Computed properties of HfZrMoS6 (P312)

HfZrMoS6 was built from HfTi2S6 (P-31m) by replacing Ti by Zr, then replacing 50% of the Zr by Mo in an ordered pattern.

Method
r2SCAN+D3(BJ): meta-GGA DFT (VASP), gave the structure

Computing times, on virtual CPUs of a shared Intel Xeon server
Method | k-points | One run
r2SCAN+D3(BJ) (VASP) | 6×6×5 | not given
r2SCAN (Quantum ESPRESSO) | 6×6×5 | 3.7 min on 8 CPUs
SCAN+rVV10 (VASP) | 6×6×5 | not given
MN12-SX (VASP) | 3×3×3 | not given
PBEsol+DMFT (w2dynamics) | 6×6×6 | not given
One run is the wall time to compute the 9-atom cell from scratch, at fixed geometry with those k-points, plus any analysis of its bands, orbitals and charges, which differs between methods. DMFT's k-points and times are for primitive cells, which can have fewer atoms, and one run covers its bands and all the iterations of its loop.

The formation energy's elemental references include the S8 molecule. The density of states is a broadened average over interpolated bands, and can be 20% or more from the value at the Fermi level itself.

Structure
The crystal is trigonal (P312). Its primitive cell in JSON:
{"lattice_angstrom": [[6.0529, 0.0, 0.0], [-3.0265, 5.242, 0.0], [0.0, 0.0, 5.8072]], "species": ["S", "S", "S", "S", "S", "S", "Mo", "Zr", "Hf"], "fractional": [[0.3294, 0.9862, 0.2554], [0.6568, 0.9862, 0.7446], [0.0138, 0.3432, 0.2554], [0.0138, 0.6706, 0.7446], [0.6568, 0.6706, 0.2554], [0.3294, 0.3432, 0.7446], [0.3333, 0.6667, 0.0], [0.6667, 0.3333, 0.0], [0.0, 0.0, 0.0]]}

Properties
Property | r2SCAN+D3(BJ)
Formation energy (eV/atom) | −1.398
Volume per atom (Å³) | 20.47
Bulk modulus (GPa) | 42
Density of states within 0.4 eV of E_F (states/eV per atom) | 0.64
Shear modulus (GPa) | 29

It has no band gap in r2SCAN+D3(BJ). Local-orbital LDA in the program SIESTA disagrees on the volume per atom, giving 18.67 Å³. The hybrid HSE06+D3(BJ) in the program VASP has no result, as it failed a test of convergence. Dynamical mean-field theory (PBEsol+DMFT in w2dynamics; U = 3.2 eV and J = 0.53 eV on Mo d; a static U of 3 eV on S p) describes the paramagnet at 600 K. Such results depend on U and J, and some true Mott insulators stay metals. The paramagnet is a bad metal, in which d electrons of Mo scatter too strongly to form quasiparticles, so it has no mass enhancement. It has unscreened d moments of up to 1.2 μB.

Stability
At 0 K, local-orbital LDA in the program SIESTA finds no imaginary vibration at the zone centre.